Relaxed structures: Ga6AlP4As3

One point defect at a time was put into Ga6AlP4As3: As-on-Ga antisite (site 2 of 6); Ga vacancy (site 5 of 6). The perfect cell has 28 atoms. Its lattice was held, and the atoms relaxed.

Ga6AlP4As3 (Imm2), relaxed in PBEsol (our DFT code):
{"group": "Imm2", "cell": {"a": 3.917, "b": 3.917, "c": 38.693}, "sites": [["Al", "2a", 0, 0, 0.9978], ["As", "2b", 0, 0.5, 0.0351], ["As", "2b", 0, 0.5, 0.1786], ["As", "2b", 0, 0.5, 0.3221], ["Ga", "2a", 0, 0, 0.1415], ["Ga", "2a", 0, 0, 0.285], ["Ga", "2a", 0, 0, 0.4283], ["Ga", "2a", 0, 0, 0.5724], ["Ga", "2a", 0, 0, 0.7158], ["Ga", "2a", 0, 0, 0.8592], ["P", "2b", 0, 0.5, 0.4631], ["P", "2b", 0, 0.5, 0.6069], ["P", "2b", 0, 0.5, 0.7504], ["P", "2b", 0, 0.5, 0.8937]]}

A neutral As-on-Ga antisite (site 2 of 6) in Ga6AlP4As3 (Imm2), 28-atom cell, relaxed in PBEsol (our DFT code):
28
Lattice="3.9166 -3.9166 0 -3.9166 -3.9166 0 1.9583 1.9583 -19.3466" pbc="T T T"
Al -1.958 -1.958 -19.249
Al 1.958 -1.958 -19.208
P -0.01 -1.957 -17.9
P 3.926 -1.96 -17.9
Ga 0 -3.917 -16.57
Ga 0 0 -16.564
P 1.955 -3.914 -15.238
P 1.962 -0.003 -15.238
Ga -1.958 -1.958 -13.917
Ga 1.958 -1.958 -13.912
As 3.918 -1.969 -12.486
As -0.001 -1.948 -12.486
Ga 0 -3.917 -11.081
Ga 0 0 -11.041
P -1.941 -3.917 -9.73
P 1.941 -3.916 -9.73
Ga -1.958 -1.958 -8.411
Ga 1.958 -1.958 -8.411
As 0 -5.961 -6.98
As 0 -1.872 -6.98
Ga 0 0 -5.457
As 0 -3.917 -5.44
P -2.061 -3.916 -4.064
P 2.061 -3.917 -4.064
Ga -1.958 -1.958 -2.751
Ga 1.958 -1.958 -2.752
As -0.001 -5.856 -1.32
As 0.001 -1.977 -1.32

A neutral As-on-Ga antisite (site 2 of 6) in Ga6AlP4As3 (Imm2), 28-atom cell, relaxed in r2SCAN (VASP):
28
Lattice="3.9216 -3.9232 0 -3.9216 -3.9232 0 1.9608 1.9616 -19.3915" pbc="T T T"
Al -1.961 -1.962 -19.293
Al 1.961 -1.962 -19.255
P -0.009 -1.96 -17.945
P 3.93 -1.963 -17.945
Ga 0 -3.923 -16.609
Ga 0 0 -16.604
P 1.958 -3.921 -15.274
P 1.964 -0.003 -15.274
Ga -1.961 -1.962 -13.949
Ga 1.961 -1.962 -13.943
As -0.001 -1.952 -12.517
As 3.923 -1.972 -12.517
Ga 0 -3.923 -11.112
Ga 0 0 -11.073
P -1.943 -3.924 -9.758
P 1.943 -3.923 -9.758
Ga -1.961 -1.962 -8.43
Ga 1.961 -1.962 -8.429
As 0 -5.983 -7.006
As 0 -1.863 -7.006
As 0 -3.923 -5.472
Ga 0 0 -5.466
P -2.069 -3.923 -4.06
P 2.069 -3.923 -4.06
Ga -1.961 -1.962 -2.746
Ga 1.961 -1.962 -2.748
As -0.001 -5.866 -1.312
As 0.001 -1.981 -1.312

A neutral Ga vacancy (site 5 of 6) in Ga6AlP4As3 (Imm2), 28-atom cell, relaxed in PBEsol (our DFT code):
27
Lattice="3.9166 -3.9166 0 -3.9166 -3.9166 0 1.9583 1.9583 -19.3466" pbc="T T T"
Al -1.958 -1.958 -19.163
Al 1.958 -1.958 -19.169
P 0.007 -1.958 -17.808
P 3.91 -1.958 -17.808
Ga 0 -3.917 -16.407
Ga 0 0 -16.407
P 1.958 -3.978 -15.064
P 1.958 0.062 -15.064
Ga 1.958 -1.958 -13.877
As -0.194 -1.958 -12.666
As 4.111 -1.958 -12.666
Ga 0 -3.917 -11.185
Ga 0 0 -11.184
P 1.958 -3.892 -9.797
P 1.958 -0.024 -9.797
Ga -1.958 -1.958 -8.462
Ga 1.958 -1.958 -8.42
As 0.01 -5.875 -6.97
As -0.01 -1.958 -6.97
Ga 0 -3.917 -5.502
Ga 0 0 -5.502
P -1.958 -3.919 -4.137
P 1.958 -3.914 -4.137
Ga -1.958 -1.958 -2.769
Ga 1.958 -1.958 -2.765
As 0.001 -5.876 -1.303
As -0.001 -1.957 -1.303

A neutral Ga vacancy (site 5 of 6) in Ga6AlP4As3 (Imm2), 28-atom cell, relaxed in r2SCAN (VASP):
27
Lattice="3.9216 -3.9232 0 -3.9216 -3.9232 0 1.9608 1.9616 -19.3915" pbc="T T T"
Al -1.961 -1.962 -19.264
Al 1.961 -1.962 -19.243
P -0.008 -1.962 -17.909
P 3.929 -1.961 -17.909
Ga 0 -3.923 -16.509
Ga 0 0 -16.509
P 1.961 -3.895 -15.19
P 1.961 -0.028 -15.19
Ga 1.961 -1.962 -13.879
As -0.137 -1.963 -12.606
As 4.059 -1.96 -12.606
Ga 0 0 -11.154
Ga 0 -3.923 -11.15
P 1.962 -3.906 -9.768
P 1.96 -0.017 -9.768
Ga -1.961 -1.962 -8.435
Ga 1.961 -1.962 -8.409
As 0.006 -5.884 -6.959
As -0.006 -1.963 -6.959
Ga 0 -3.923 -5.503
Ga 0 0 -5.506
P -1.962 -3.925 -4.146
P 1.962 -3.922 -4.146
Ga -1.961 -1.962 -2.785
Ga 1.961 -1.962 -2.782
As 0.001 -5.879 -1.328
As -0.001 -1.967 -1.328
